Relaxed structures: Nb4Ru5Co

In Nb4Ru5Co, a fraction x of the Nb atoms was replaced by Ta. Every composition used one cell of 10 atoms with 4 of these sites, and the atoms and the lattice relaxed.

Nb4Ru5Co (C2/m), relaxed in PBEsol:
{"group": "C2/m", "cell": {"a": 14.126, "b": 4.172, "c": 5.335, "beta": 110.04}, "sites": [["Co", "2a", 0, 0, 0], ["Nb", "4i", 0.0826, 0.5, 0.3404], ["Nb", "4i", 0.194, 0, 0.1287], ["Ru", "2c", 0, 0, 0.5], ["Ru", "4i", 0.1134, 0.5, 0.8577], ["Ru", "4i", 0.2044, 0, 0.6237]]}

TaNb3Ru5Co (Cm), relaxed in PBEsol:
{"group": "Cm", "cell": {"a": 14.136, "b": 4.169, "c": 5.338, "beta": 110.03}, "sites": [["Co", "2a", 0.4999, 0.5, 0.0006], ["Nb", "2a", 0.0827, 0.5, 0.34], ["Nb", "2a", 0.194, 0, 0.128], ["Nb", "2a", 0.4171, 0, 0.6605], ["Ru", "2a", 0.0001, 0, 0.4995], ["Ru", "2a", 0.1132, 0.5, 0.8575], ["Ru", "2a", 0.2047, 0, 0.6239], ["Ru", "2a", 0.2958, 0.5, 0.3758], ["Ru", "2a", 0.3873, 0, 0.1431], ["Ta", "2a", 0.3052, 0.5, 0.8712]]}

Ta2Nb2Ru5Co (Cm), relaxed in PBEsol:
{"group": "Cm", "cell": {"a": 14.131, "b": 4.172, "c": 5.336, "beta": 110.01}, "sites": [["Co", "2a", 0.0007, 0, 0.0049], ["Nb", "2a", 0.1943, 0, 0.1266], ["Nb", "2a", 0.4173, 0, 0.6605], ["Ru", "2a", 0.1134, 0.5, 0.8585], ["Ru", "2a", 0.2041, 0, 0.6214], ["Ru", "2a", 0.2954, 0.5, 0.3742], ["Ru", "2a", 0.387, 0, 0.1427], ["Ru", "2a", 0.4994, 0.5, 0.5017], ["Ta", "2a", 0.083, 0.5, 0.3401], ["Ta", "2a", 0.3054, 0.5, 0.8694]]}

Ta3NbRu5Co (Cm), relaxed in PBEsol:
{"group": "Cm", "cell": {"a": 14.125, "b": 4.175, "c": 5.334, "beta": 109.97}, "sites": [["Co", "2a", 0.0001, 0, 0.9996], ["Nb", "2a", 0.3059, 0.5, 0.8716], ["Ru", "2a", 0.1132, 0.5, 0.8585], ["Ru", "2a", 0.2041, 0, 0.6234], ["Ru", "2a", 0.2955, 0.5, 0.3769], ["Ru", "2a", 0.3864, 0, 0.1409], ["Ru", "2a", 0.4999, 0.5, 0.5005], ["Ta", "2a", 0.083, 0.5, 0.3397], ["Ta", "2a", 0.1948, 0, 0.1292], ["Ta", "2a", 0.4172, 0, 0.6598]]}

Ta4Ru5Co (C2/m), relaxed in PBEsol:
{"group": "C2/m", "cell": {"a": 14.134, "b": 4.172, "c": 5.338, "beta": 109.99}, "sites": [["Co", "2a", 0, 0, 0], ["Ru", "2c", 0, 0, 0.5], ["Ru", "4i", 0.113, 0.5, 0.8582], ["Ru", "4i", 0.2043, 0, 0.6236], ["Ta", "4i", 0.0831, 0.5, 0.3394], ["Ta", "4i", 0.1949, 0, 0.1284]]}
